Relaxed structures: HfFe2

In HfFe2, one Fe atom in 16 was replaced by Co, Cu or Pt. All runs used one cell of 24 atoms, in which the atoms and the lattice relaxed.

HfFe2 (Fd-3m), spin-polarized, relaxed in PBE:
{"group": "Fd-3m", "origin": 2, "cell": {"a": 6.992}, "sites": [["Fe", "16d", 0, 0, 0.5], ["Hf", "8a", 0.125, 0.125, 0.125]]}

Co substituting for Fe in HfFe2 (Fd-3m), 1 in 16, spin-polarized, relaxed in PBE:
{"group": "R-3m", "cell": {"a": 9.883, "c": 12.113}, "sites": [["Co", "3a", 0, 0, 0], ["Fe", "9e", 0, 0.5, 0], ["Fe", "18g", 0, 0.2502, 0.5], ["Fe", "18h", 0.0833, 0.1666, 0.1669], ["Hf", "6c", 0, 0, 0.375], ["Hf", "18h", 0.0001, 0.5001, 0.625]]}

Cu substituting for Fe in HfFe2 (Fd-3m), 1 in 16, spin-polarized, relaxed in PBE:
{"group": "R-3m", "cell": {"a": 9.863, "c": 12.159}, "sites": [["Cu", "3a", 0, 0, 0], ["Fe", "9e", 0, 0.5, 0], ["Fe", "18g", 0, 0.2505, 0.5], ["Fe", "18h", 0.0834, 0.1667, 0.1696], ["Hf", "6c", 0, 0, 0.3759], ["Hf", "18h", 0.001, 0.5005, 0.3755]]}

Pt substituting for Fe in HfFe2 (Fd-3m), 1 in 16, spin-polarized, relaxed in PBE:
{"group": "R-3m", "cell": {"a": 9.903, "c": 12.278}, "sites": [["Fe", "9e", 0, 0.5, 0], ["Fe", "18g", 0, 0.2499, 0.5], ["Fe", "18h", 0.0842, 0.1683, 0.1728], ["Hf", "6c", 0, 0, 0.3768], ["Hf", "18h", 0.0022, 0.5011, 0.3752], ["Pt", "3a", 0, 0, 0]]}
